Relaxed structures: ZrVNi4

Films of ZrVNi4 with (100) faces were cut to different thicknesses. Each has the bulk's composition, and bare surfaces. Indices refer to the conventional cell of the ordered crystal (C2/m). On the tetragonal axes of the simpler crystal in which V and Zr aren't told apart, (100) is of the type {001}. The in-plane lattice was held at the bulk's, and all atoms relaxed.

The (100) surface of ZrVNi4 (C2/m), 3.9 Å film, relaxed in PBEsol (VASP):
6
Lattice="3.1534 0 0 0 6.1757 0 0 0 15.5556" pbc="T T F"
Ni 0 3.412 6.479
Ni 0 5.988 6.479
Zr 1.577 1.612 7.778
V 1.577 4.7 7.778
Ni 0 3.412 9.076
Ni 0 5.988 9.076

The (100) surface of ZrVNi4 (C2/m), 7.8 Å film, relaxed in PBEsol (VASP):
12
Lattice="3.1534 0 0 0 6.1757 0 0 0 19.4415" pbc="T T F"
Ni 0 3.541 6.584
Ni 0 5.953 6.597
Zr 1.577 1.651 7.633
V 1.577 4.755 7.957
Ni 0 0.02 9.136
Ni 0 3.272 9.07
Ni 1.577 1.729 10.306
Ni 1.577 4.651 10.372
V 0 3.169 11.485
Zr 0 0.097 11.808
Ni 1.577 1.97 12.845
Ni 1.577 4.382 12.858

The (100) surface of ZrVNi4 (C2/m), 11.7 Å film, relaxed in PBEsol (VASP):
18
Lattice="3.1534 0 0 0 6.1757 0 0 0 23.3275" pbc="T T F"
Ni 0 3.553 6.577
Ni 0 5.959 6.582
Zr 1.577 1.67 7.642
V 1.577 4.755 7.96
Ni 0 0.029 9.086
Ni 0 3.296 9.064
Ni 1.577 1.852 10.35
Ni 1.577 4.598 10.401
Zr 0 0.136 11.664
V 0 3.224 11.664
Ni 1.577 1.85 12.927
Ni 1.577 4.596 12.977
Ni 0 0.243 14.242
Ni 0 3.152 14.263
V 1.577 1.693 15.368
Zr 1.577 4.778 15.685
Ni 0 0.489 16.745
Ni 0 2.895 16.751

The (100) surface of ZrVNi4 (C2/m), 15.5 Å film, relaxed in PBEsol (VASP):
24
Lattice="3.1534 0 0 0 6.1757 0 0 0 27.2135" pbc="T T F"
Ni 0 3.554 6.577
Ni 0 5.957 6.586
Zr 1.577 1.668 7.64
V 1.577 4.755 7.962
Ni 0 0.032 9.094
Ni 0 3.287 9.063
Ni 1.577 1.827 10.342
Ni 1.577 4.605 10.388
V 0 3.202 11.647
Zr 0 0.133 11.69
Ni 1.577 1.872 12.915
Ni 1.577 4.549 12.925
Ni 0 0.423 14.288
Ni 0 3.101 14.299
Zr 1.577 4.839 15.524
V 1.577 1.77 15.566
Ni 0 0.367 16.826
Ni 0 3.145 16.871
Ni 1.577 4.94 18.119
Ni 1.577 1.685 18.15
V 0 0.217 19.251
Zr 0 3.305 19.574
Ni 1.577 1.418 20.636
Ni 1.577 5.191 20.627
